Relaxed structures: Ga2O3

Films of Ga2O3 with (100) faces were cut to different thicknesses. Each has the bulk's composition, and bare surfaces. The in-plane lattice was held at the bulk's, and all atoms relaxed.

The (100) surface of Ga2O3 (C2/m), 6.0 Å film, relaxed in r2SCAN (VASP):
10
Lattice="3.0481 0 0 0 5.8275 0 0 0 17.1344" pbc="T T F"
O 1.524 1.674 6.522
O 1.524 4.16 6.522
Ga 0 2.917 6.833
Ga 1.524 0.003 7.336
O 0 0.003 8.39
O 0 2.917 8.744
Ga 1.524 2.917 9.798
Ga 0 0.003 10.301
O 1.524 1.246 10.612
O 1.524 4.587 10.612

The (100) surface of Ga2O3 (C2/m), 11.9 Å film, relaxed in r2SCAN (VASP):
20
Lattice="3.0481 0 0 0 5.8275 0 0 0 23.1011" pbc="T T F"
O 1.524 1.654 6.547
O 1.524 4.165 6.531
Ga 0 2.912 6.803
Ga 1.524 5.819 7.405
O 0 5.808 8.47
O 0 2.93 8.704
Ga 1.524 2.897 9.73
Ga 0 0.055 10.424
O 1.524 1.27 10.573
O 1.524 4.524 10.633
O 0 3.11 12.528
O 0 5.684 12.468
Ga 1.524 4.325 12.677
Ga 0 1.483 13.371
O 1.524 1.45 14.397
O 1.524 4.4 14.631
Ga 0 4.388 15.697
Ga 1.524 1.468 16.298
O 0 0.215 16.571
O 0 2.726 16.554

The (100) surface of Ga2O3 (C2/m), 17.9 Å film, relaxed in r2SCAN (VASP):
30
Lattice="3.0481 0 0 0 5.8275 0 0 0 29.0677" pbc="T T F"
O 1.524 1.644 6.536
O 1.524 4.157 6.515
Ga 0 2.904 6.784
Ga 1.524 5.809 7.397
O 0 5.795 8.465
O 0 2.927 8.686
Ga 1.524 2.891 9.711
Ga 0 0.058 10.425
O 1.524 1.264 10.549
O 1.524 4.51 10.634
O 0 5.686 12.466
O 0 3.081 12.556
Ga 1.524 4.307 12.654
Ga 0 1.462 13.433
O 1.524 1.422 14.475
O 1.524 4.418 14.592
Ga 0 4.378 15.635
Ga 1.524 1.534 16.413
O 0 2.759 16.511
O 0 0.154 16.601
O 1.524 1.331 18.434
O 1.524 4.576 18.519
Ga 0 5.782 18.643
Ga 1.524 2.949 19.357
O 0 2.913 20.382
O 0 0.045 20.603
Ga 1.524 0.031 21.671
Ga 0 2.936 22.284
O 1.524 4.197 22.532
O 1.524 1.683 22.553
